Relaxed structures: Sr2NbO4

Hydrostatic pressure was applied to Sr2NbO4. The atoms and the lattice relaxed at each pressure.

Sr2NbO4 (I4/mmm), relaxed in AM05 (VASP):
{"group": "I4/mmm", "cell": {"a": 4.029, "c": 12.642}, "sites": [["Nb", "2a", 0, 0, 0], ["O", "4c", 0, 0.5, 0], ["O", "4e", 0, 0, 0.1643], ["Sr", "4e", 0, 0, 0.3543]]}

Sr2NbO4 (I4/mmm), relaxed in TM (VASP):
{"group": "I4/mmm", "cell": {"a": 4.014, "c": 12.718}, "sites": [["Nb", "2a", 0, 0, 0], ["O", "4c", 0, 0.5, 0], ["O", "4e", 0, 0, 0.1631], ["Sr", "4e", 0, 0, 0.3541]]}

Sr2NbO4 (I4/mmm), relaxed in HISS (our DFT code):
{"group": "I4/mmm", "cell": {"a": 4.013, "c": 12.493}, "sites": [["Nb", "2a", 0, 0, 0], ["O", "4c", 0, 0.5, 0], ["O", "4e", 0, 0, 0.1619], ["Sr", "4e", 0, 0, 0.3554]]}

Sr2NbO4 (I4/mmm), at 5 GPa, relaxed in r2SCAN (our DFT code):
{"group": "I4/mmm", "cell": {"a": 3.968, "c": 12.548}, "sites": [["Nb", "2a", 0, 0, 0], ["O", "4c", 0, 0.5, 0], ["O", "4e", 0, 0, 0.1641], ["Sr", "4e", 0, 0, 0.3536]]}

Sr2NbO4 (I4/mmm), at 5 GPa, relaxed in PBEsol (our DFT code):
{"group": "I4/mmm", "cell": {"a": 3.951, "c": 12.435}, "sites": [["Nb", "2a", 0, 0, 0], ["O", "4c", 0, 0.5, 0], ["O", "4e", 0, 0, 0.1647], ["Sr", "4e", 0, 0, 0.354]]}

Sr2NbO4 (I4/mmm), at 5 GPa, relaxed in AM05 (VASP):
{"group": "I4/mmm", "cell": {"a": 3.984, "c": 12.492}, "sites": [["Nb", "2a", 0, 0, 0], ["O", "4c", 0, 0.5, 0], ["O", "4e", 0, 0, 0.1654], ["Sr", "4e", 0, 0, 0.3543]]}

Sr2NbO4 (I4/mmm), at 5 GPa, relaxed in r2SCAN+D3(BJ) (our DFT code):
{"group": "I4/mmm", "cell": {"a": 3.956, "c": 12.508}, "sites": [["Nb", "2a", 0, 0, 0], ["O", "4c", 0, 0.5, 0], ["O", "4e", 0, 0, 0.1644], ["Sr", "4e", 0, 0, 0.3536]]}

Sr2NbO4 (I4/mmm), at 5 GPa, relaxed in TM (VASP):
{"group": "I4/mmm", "cell": {"a": 3.97, "c": 12.572}, "sites": [["Nb", "2a", 0, 0, 0], ["O", "4c", 0, 0.5, 0], ["O", "4e", 0, 0, 0.1641], ["Sr", "4e", 0, 0, 0.354]]}

Sr2NbO4 (I4/mmm), at 5 GPa, relaxed in HISS (our DFT code):
{"group": "I4/mmm", "cell": {"a": 3.971, "c": 12.36}, "sites": [["Nb", "2a", 0, 0, 0], ["O", "4c", 0, 0.5, 0], ["O", "4e", 0, 0, 0.1629], ["Sr", "4e", 0, 0, 0.3553]]}

Sr2NbO4 (I4/mmm), at 5 GPa, relaxed in HSE06 (our DFT code):
{"group": "I4/mmm", "cell": {"a": 3.985, "c": 12.363}, "sites": [["Nb", "2a", 0, 0, 0], ["O", "4c", 0, 0.5, 0], ["O", "4e", 0, 0, 0.1633], ["Sr", "4e", 0, 0, 0.3557]]}

Sr2NbO4 (I4/mmm), at 10 GPa, relaxed in r2SCAN (our DFT code):
{"group": "I4/mmm", "cell": {"a": 3.931, "c": 12.423}, "sites": [["Nb", "2a", 0, 0, 0], ["O", "4c", 0, 0.5, 0], ["O", "4e", 0, 0, 0.165], ["Sr", "4e", 0, 0, 0.3536]]}

Sr2NbO4 (I4/mmm), at 10 GPa, relaxed in PBEsol (our DFT code):
{"group": "I4/mmm", "cell": {"a": 3.914, "c": 12.31}, "sites": [["Nb", "2a", 0, 0, 0], ["O", "4c", 0, 0.5, 0], ["O", "4e", 0, 0, 0.1655], ["Sr", "4e", 0, 0, 0.354]]}

Sr2NbO4 (I4/mmm), at 10 GPa, relaxed in AM05 (VASP):
{"group": "I4/mmm", "cell": {"a": 3.947, "c": 12.363}, "sites": [["Nb", "2a", 0, 0, 0], ["O", "4c", 0, 0.5, 0], ["O", "4e", 0, 0, 0.1662], ["Sr", "4e", 0, 0, 0.3544]]}

Sr2NbO4 (I4/mmm), at 10 GPa, relaxed in r2SCAN+D3(BJ) (our DFT code):
{"group": "I4/mmm", "cell": {"a": 3.92, "c": 12.385}, "sites": [["Nb", "2a", 0, 0, 0], ["O", "4c", 0, 0.5, 0], ["O", "4e", 0, 0, 0.1652], ["Sr", "4e", 0, 0, 0.3536]]}

Sr2NbO4 (I4/mmm), at 10 GPa, relaxed in TM (VASP):
{"group": "I4/mmm", "cell": {"a": 3.932, "c": 12.443}, "sites": [["Nb", "2a", 0, 0, 0], ["O", "4c", 0, 0.5, 0], ["O", "4e", 0, 0, 0.1649], ["Sr", "4e", 0, 0, 0.3541]]}

Sr2NbO4 (I4/mmm), at 10 GPa, relaxed in HISS (our DFT code):
{"group": "I4/mmm", "cell": {"a": 3.935, "c": 12.244}, "sites": [["Nb", "2a", 0, 0, 0], ["O", "4c", 0, 0.5, 0], ["O", "4e", 0, 0, 0.1638], ["Sr", "4e", 0, 0, 0.3552]]}

Sr2NbO4 (I4/mmm), at 10 GPa, relaxed in HSE06 (our DFT code):
{"group": "I4/mmm", "cell": {"a": 3.946, "c": 12.245}, "sites": [["Nb", "2a", 0, 0, 0], ["O", "4c", 0, 0.5, 0], ["O", "4e", 0, 0, 0.1642], ["Sr", "4e", 0, 0, 0.3556]]}

Sr2NbO4 (I4/mmm), at 20 GPa, relaxed in r2SCAN (our DFT code):
{"group": "I4/mmm", "cell": {"a": 3.869, "c": 12.208}, "sites": [["Nb", "2a", 0, 0, 0], ["O", "4c", 0, 0.5, 0], ["O", "4e", 0, 0, 0.1662], ["Sr", "4e", 0, 0, 0.3539]]}

Sr2NbO4 (I4/mmm), at 20 GPa, relaxed in PBEsol (our DFT code):
{"group": "I4/mmm", "cell": {"a": 3.852, "c": 12.102}, "sites": [["Nb", "2a", 0, 0, 0], ["O", "4c", 0, 0.5, 0], ["O", "4e", 0, 0, 0.1668], ["Sr", "4e", 0, 0, 0.3543]]}

Sr2NbO4 (I4/mmm), at 20 GPa, relaxed in AM05 (VASP):
{"group": "I4/mmm", "cell": {"a": 3.884, "c": 12.146}, "sites": [["Nb", "2a", 0, 0, 0], ["O", "4c", 0, 0.5, 0], ["O", "4e", 0, 0, 0.1676], ["Sr", "4e", 0, 0, 0.3547]]}

Sr2NbO4 (I4/mmm), at 20 GPa, relaxed in r2SCAN+D3(BJ) (our DFT code):
{"group": "I4/mmm", "cell": {"a": 3.86, "c": 12.174}, "sites": [["Nb", "2a", 0, 0, 0], ["O", "4c", 0, 0.5, 0], ["O", "4e", 0, 0, 0.1664], ["Sr", "4e", 0, 0, 0.3539]]}

Sr2NbO4 (I4/mmm), at 20 GPa, relaxed in TM (VASP):
{"group": "I4/mmm", "cell": {"a": 3.87, "c": 12.226}, "sites": [["Nb", "2a", 0, 0, 0], ["O", "4c", 0, 0.5, 0], ["O", "4e", 0, 0, 0.1662], ["Sr", "4e", 0, 0, 0.3543]]}

Sr2NbO4 (I4/mmm), at 20 GPa, relaxed in HISS (our DFT code):
{"group": "I4/mmm", "cell": {"a": 3.875, "c": 12.048}, "sites": [["Nb", "2a", 0, 0, 0], ["O", "4c", 0, 0.5, 0], ["O", "4e", 0, 0, 0.1651], ["Sr", "4e", 0, 0, 0.3554]]}

Sr2NbO4 (I4/mmm), at 20 GPa, relaxed in HSE06 (our DFT code):
{"group": "I4/mmm", "cell": {"a": 3.884, "c": 12.039}, "sites": [["Nb", "2a", 0, 0, 0], ["O", "4c", 0, 0.5, 0], ["O", "4e", 0, 0, 0.1656], ["Sr", "4e", 0, 0, 0.3558]]}
